Relaxed structures: Mo3ReS4Te4

One point defect at a time was put into Mo3ReS4Te4: Te vacancy (site 2 of 4); S interstitial. The perfect cell has 24 atoms. Its lattice was held, and the atoms relaxed.

A neutral Te vacancy (site 2 of 4) in Mo3ReS4Te4 (Pm), 24-atom cell, relaxed in PBE+D3(BJ) (VASP):
23
Lattice="0 -6.5676 0 5.7208 -3.2838 -0.0793 -0.1977 3.2838 13.0149" pbc="T T T"
Te 1.716 -1.642 1.428
S 4.624 -6.574 1.564
S 4.624 -3.277 1.564
Mo 3.866 -1.642 3.1
Mo 3.792 -4.926 3.154
Re 0.68 -3.461 3.178
Re 0.68 0.177 3.178
Te 1.776 -1.642 4.841
Te 4.697 -6.565 5.107
Te 1.872 -4.926 5.058
Te 4.697 -3.286 5.107
S 0.869 -3.285 8.123
S 0.869 0.002 8.123
S 3.712 -4.926 8.163
S 3.708 -1.642 8.159
Mo 4.736 -6.57 9.607
Mo 4.736 -3.281 9.607
Mo 1.791 -1.642 9.649
Mo 1.793 -4.926 9.659
S 0.896 -3.281 11.189
S 0.896 -0.003 11.189
Te 3.767 -4.926 11.55
Te 3.751 -1.642 11.553

A neutral S interstitial in Mo3ReS4Te4 (Pm), 24-atom cell, relaxed in PBE+D3(BJ) (VASP):
25
Lattice="0 -6.5676 0 5.7208 -3.2838 -0.0793 -0.1977 3.2838 13.0149" pbc="T T T"
Te 1.658 -4.989 1.492
Te 1.658 -1.578 1.492
S 4.561 -6.568 1.821
S 4.645 -3.284 1.889
Mo 3.688 -4.92 3.328
Re 0.72 -3.284 3.339
Mo 3.688 -1.648 3.328
Re 0.684 0 3.535
Te 1.762 -4.897 5.23
Te 1.762 -1.671 5.23
Te 4.616 -6.568 5.27
Te 4.566 -3.284 5.327
S 0.971 0 7.894
S 3.746 -4.974 7.959
S 0.926 -3.284 7.966
S 3.746 -1.594 7.959
Mo 4.793 -3.284 9.254
Mo 4.801 -6.568 9.437
Mo 1.852 -4.936 9.456
Mo 1.852 -1.632 9.456
S 0.869 0 10.899
S 0.975 -3.284 11
Te 3.873 -4.86 11.309
Te 3.873 -1.708 11.309
S 2.604 0 12.96
